Relaxed structures: WMoO5

Biaxial strain was applied to WMoO5 in the (100) plane. Positive strain is tensile. Indices refer to the conventional cell of the ordered crystal (Amm2). The atoms and the rest of the lattice relaxed, so that the only stress is the imposed one.

WMoO5 (Amm2), relaxed in PBE (VASP):
{"group": "Amm2", "cell": {"a": 3.811, "b": 3.778, "c": 13.077}, "sites": [["Mo", "2a", 0, 0, 0.6434], ["O", "2a", 0, 0, 0.1922], ["O", "2a", 0, 0, 0.4975], ["O", "2a", 0, 0, 0.8128], ["O", "2b", 0.5, 0, 0.3541], ["O", "2b", 0.5, 0, 0.644], ["W", "2a", 0, 0, 0.3561]]}

WMoO5 (Amm2), -0.5% biaxial strain in the (100) plane, relaxed in PBE (VASP):
{"group": "Amm2", "cell": {"a": 3.813, "b": 3.759, "c": 13.011}, "sites": [["Mo", "2a", 0, 0, 0.6434], ["O", "2a", 0, 0, 0.192], ["O", "2a", 0, 0, 0.4977], ["O", "2a", 0, 0, 0.8126], ["O", "2b", 0.5, 0, 0.3542], ["O", "2b", 0.5, 0, 0.6441], ["W", "2a", 0, 0, 0.3561]]}

WMoO5 (Amm2), -1% biaxial strain in the (100) plane, relaxed in PBE (VASP):
{"group": "Amm2", "cell": {"a": 3.815, "b": 3.74, "c": 12.946}, "sites": [["Mo", "2a", 0, 0, 0.8566], ["O", "2a", 0, 0, 0.0021], ["O", "2a", 0, 0, 0.3081], ["O", "2a", 0, 0, 0.6876], ["O", "2b", 0.5, 0, 0.1457], ["O", "2b", 0.5, 0, 0.8559], ["W", "2a", 0, 0, 0.144]]}

WMoO5 (Amm2), -1.5% biaxial strain in the (100) plane, relaxed in PBE (VASP):
{"group": "Amm2", "cell": {"a": 3.818, "b": 3.721, "c": 12.881}, "sites": [["Mo", "2a", 0, 0, 0.6434], ["O", "2a", 0, 0, 0.1918], ["O", "2a", 0, 0, 0.4981], ["O", "2a", 0, 0, 0.8122], ["O", "2b", 0.5, 0, 0.3543], ["O", "2b", 0.5, 0, 0.6442], ["W", "2a", 0, 0, 0.356]]}

WMoO5 (Amm2), -1.5% biaxial strain in the (100) plane, other dimensions held, relaxed in PBE (VASP):
{"group": "Amm2", "cell": {"a": 3.811, "b": 3.721, "c": 12.881}, "sites": [["Mo", "2a", 0, 0, 0.6434], ["O", "2a", 0, 0, 0.1918], ["O", "2a", 0, 0, 0.4981], ["O", "2a", 0, 0, 0.8122], ["O", "2b", 0.5, 0, 0.3543], ["O", "2b", 0.5, 0, 0.6442], ["W", "2a", 0, 0, 0.356]]}
